Relaxed structures: Ti2VSi3

Biaxial strain was applied to Ti2VSi3 in the (100) plane. Positive strain is tensile. Indices refer to the conventional cell of the ordered crystal (Amm2). The atoms and the rest of the lattice relaxed, so that the only stress is the imposed one.

Ti2VSi3 (Amm2), -1.6% biaxial strain in the (100) plane, relaxed in r2SCAN:
{"group": "Amm2", "cell": {"a": 3.618, "b": 3.684, "c": 12.264}, "sites": [["Si", "2a", 0, 0, 0.4201], ["Si", "2a", 0, 0, 0.742], ["Si", "2b", 0.5, 0, 0.5884], ["Ti", "2a", 0, 0, 0.084], ["Ti", "2b", 0.5, 0, 0.9098], ["V", "2b", 0.5, 0, 0.2557]]}

Ti2VSi3 (Amm2), -1.6% biaxial strain in the (100) plane, relaxed in PBEsol:
{"group": "Amm2", "cell": {"a": 3.6, "b": 3.677, "c": 12.176}, "sites": [["Si", "2a", 0, 0, 0.4202], ["Si", "2a", 0, 0, 0.743], ["Si", "2b", 0.5, 0, 0.5873], ["Ti", "2a", 0, 0, 0.0845], ["Ti", "2b", 0.5, 0, 0.9099], ["V", "2b", 0.5, 0, 0.2551]]}

Ti2VSi3 (Amm2), -0.8% biaxial strain in the (100) plane, relaxed in r2SCAN:
{"group": "Amm2", "cell": {"a": 3.59, "b": 3.714, "c": 12.364}, "sites": [["Si", "2a", 0, 0, 0.4213], ["Si", "2a", 0, 0, 0.7411], ["Si", "2b", 0.5, 0, 0.588], ["Ti", "2a", 0, 0, 0.084], ["Ti", "2b", 0.5, 0, 0.909], ["V", "2b", 0.5, 0, 0.2566]]}

Ti2VSi3 (Amm2), -0.8% biaxial strain in the (100) plane, relaxed in PBEsol:
{"group": "Amm2", "cell": {"a": 3.57, "b": 3.707, "c": 12.275}, "sites": [["Si", "2a", 0, 0, 0.4212], ["Si", "2a", 0, 0, 0.7423], ["Si", "2b", 0.5, 0, 0.5869], ["Ti", "2a", 0, 0, 0.0846], ["Ti", "2b", 0.5, 0, 0.9092], ["V", "2b", 0.5, 0, 0.2559]]}

Ti2VSi3 (Amm2), +0.8% biaxial strain in the (100) plane, relaxed in r2SCAN:
{"group": "Amm2", "cell": {"a": 3.533, "b": 3.774, "c": 12.564}, "sites": [["Si", "2a", 0, 0, 0.4236], ["Si", "2a", 0, 0, 0.7391], ["Si", "2b", 0.5, 0, 0.587], ["Ti", "2a", 0, 0, 0.0841], ["Ti", "2b", 0.5, 0, 0.9074], ["V", "2b", 0.5, 0, 0.2588]]}

Ti2VSi3 (Amm2), +0.8% biaxial strain in the (100) plane, relaxed in PBEsol:
{"group": "Amm2", "cell": {"a": 3.51, "b": 3.767, "c": 12.473}, "sites": [["Si", "2a", 0, 0, 0.4232], ["Si", "2a", 0, 0, 0.7406], ["Si", "2b", 0.5, 0, 0.5859], ["Ti", "2a", 0, 0, 0.0848], ["Ti", "2b", 0.5, 0, 0.9077], ["V", "2b", 0.5, 0, 0.2578]]}

Ti2VSi3 (Amm2), +1.6% biaxial strain in the (100) plane, relaxed in r2SCAN:
{"group": "Amm2", "cell": {"a": 3.503, "b": 3.804, "c": 12.663}, "sites": [["Si", "2a", 0, 0, 0.4247], ["Si", "2a", 0, 0, 0.7381], ["Si", "2b", 0.5, 0, 0.5863], ["Ti", "2a", 0, 0, 0.0843], ["Ti", "2b", 0.5, 0, 0.9067], ["V", "2b", 0.5, 0, 0.2599]]}

Ti2VSi3 (Amm2), +1.6% biaxial strain in the (100) plane, relaxed in PBEsol:
{"group": "Amm2", "cell": {"a": 3.48, "b": 3.797, "c": 12.572}, "sites": [["Si", "2a", 0, 0, 0.4241], ["Si", "2a", 0, 0, 0.7397], ["Si", "2b", 0.5, 0, 0.5854], ["Ti", "2a", 0, 0, 0.0849], ["Ti", "2b", 0.5, 0, 0.907], ["V", "2b", 0.5, 0, 0.2589]]}

Ti2VSi3 (Amm2), +1.6% biaxial strain in the (100) plane, relaxed in HSE06:
{"group": "Amm2", "cell": {"a": 3.506, "b": 3.769, "c": 12.716}, "sites": [["Si", "2a", 0, 0, 0.4232], ["Si", "2a", 0, 0, 0.7374], ["Si", "2b", 0.5, 0, 0.5867], ["Ti", "2a", 0, 0, 0.083], ["Ti", "2b", 0.5, 0, 0.9067], ["V", "2b", 0.5, 0, 0.263]]}

Ti2VSi3 (Amm2), +1.6% biaxial strain in the (100) plane, other dimensions held, relaxed in r2SCAN:
{"group": "Amm2", "cell": {"a": 3.562, "b": 3.804, "c": 12.663}, "sites": [["Si", "2a", 0, 0, 0.4238], ["Si", "2a", 0, 0, 0.7387], ["Si", "2b", 0.5, 0, 0.5871], ["Ti", "2a", 0, 0, 0.0841], ["Ti", "2b", 0.5, 0, 0.9069], ["V", "2b", 0.5, 0, 0.2593]]}

Ti2VSi3 (Amm2), +1.6% biaxial strain in the (100) plane, other dimensions held, relaxed in PBEsol:
{"group": "Amm2", "cell": {"a": 3.54, "b": 3.797, "c": 12.572}, "sites": [["Si", "2a", 0, 0, 0.4233], ["Si", "2a", 0, 0, 0.7403], ["Si", "2b", 0.5, 0, 0.5861], ["Ti", "2a", 0, 0, 0.0848], ["Ti", "2b", 0.5, 0, 0.9072], ["V", "2b", 0.5, 0, 0.2583]]}
